Crystal record: Ti3TaNb3C7 (R3m)

The starting structure is that of TiC (Fm-3m), with 1/7 of the Ti replaced by Ta and 3/7 of the Ti replaced by Nb in one ordered arrangement.

How was it computed?
r2SCAN: meta-GGA DFT (our DFT code), gave the structure
PBEsol: plane-wave DFT (our DFT code), relaxed for itself
PET-OMat-S: machine-learned potential, relaxed for itself
HSE06: hybrid DFT (our DFT code), relaxed for itself

Computing times, on virtual CPUs of a shared AMD EPYC server
Method | k-points | One run
r2SCAN (our DFT code) | 11×11×11 | 2.3 min on 2 CPUs
r2SCAN (VASP) | 11×11×11 | not given
PBEsol (our DFT code) | 11×11×11 | 88 s on 2 CPUs
r2SCAN-L (VASP) | 11×11×11 | not given
r2SCAN+SOC (our DFT code) | 11×11×11 | 2.3 min on 12 CPUs
HSE06 (our DFT code) | 10×10×10 | 1.9 min on 16 CPUs
PET-OMat-S | n/a | under 1 s on 1 CPU
PBEsol+DMFT (w2dynamics) | 12×12×12 | not given
One run is the wall time to compute the 14-atom cell from scratch, at fixed geometry with those k-points, plus any analysis of its bands, orbitals and charges, which differs between methods. DMFT's k-points and times are for primitive cells, which can have fewer atoms, and one run covers its bands and all the iterations of its loop.

The formation energy's elemental references include diamond-cubic C. HSE06 tends to make a metal's bands too wide and its moments too large, so a GGA is often nearer to measurement. The density of states is a broadened average over interpolated bands, and can be 20% or more from the value at the Fermi level itself.

Where are the atoms?
The crystal is trigonal (R3m). Its primitive cell in POSCAR format:
Ti3TaNb3C7
1.0
1.5631 2.7073 0
-1.5631 2.7073 0
0 -1.8049 17.826
C Ti Nb Ta
7 3 3 1
Direct
0.6413 0.6413 0.924
0.9281 0.9281 0.7843
0.2137 0.2137 0.6411
0.5005 0.5005 0.5015
0.7874 0.7874 0.3623
0.0722 0.0722 0.2166
0.3567 0.3567 0.0701
0.2851 0.2851 0.8552
0.8566 0.8566 0.5698
0.1441 0.1441 0.4324
0.999 0.999 0.997
0.4299 0.4299 0.2897
0.7144 0.7144 0.1433
0.5709 0.5709 0.7126

What is known of its stability?
At 0 K, PBEsol finds no imaginary vibration at the zone centre.

What does the calculation predict?
Property | r2SCAN | PBEsol | PET-OMat-S | HSE06
Formation energy (eV/atom) | −0.878 | −0.792 | −0.717 | −0.868
Bulk modulus (GPa) | n/a | 299 | 274 | n/a
Density of states within 0.4 eV of E_F (states/eV per atom) | 0.29 | 0.30 | n/a | 0.24
Shear modulus (GPa) | n/a | 216 | 172 | n/a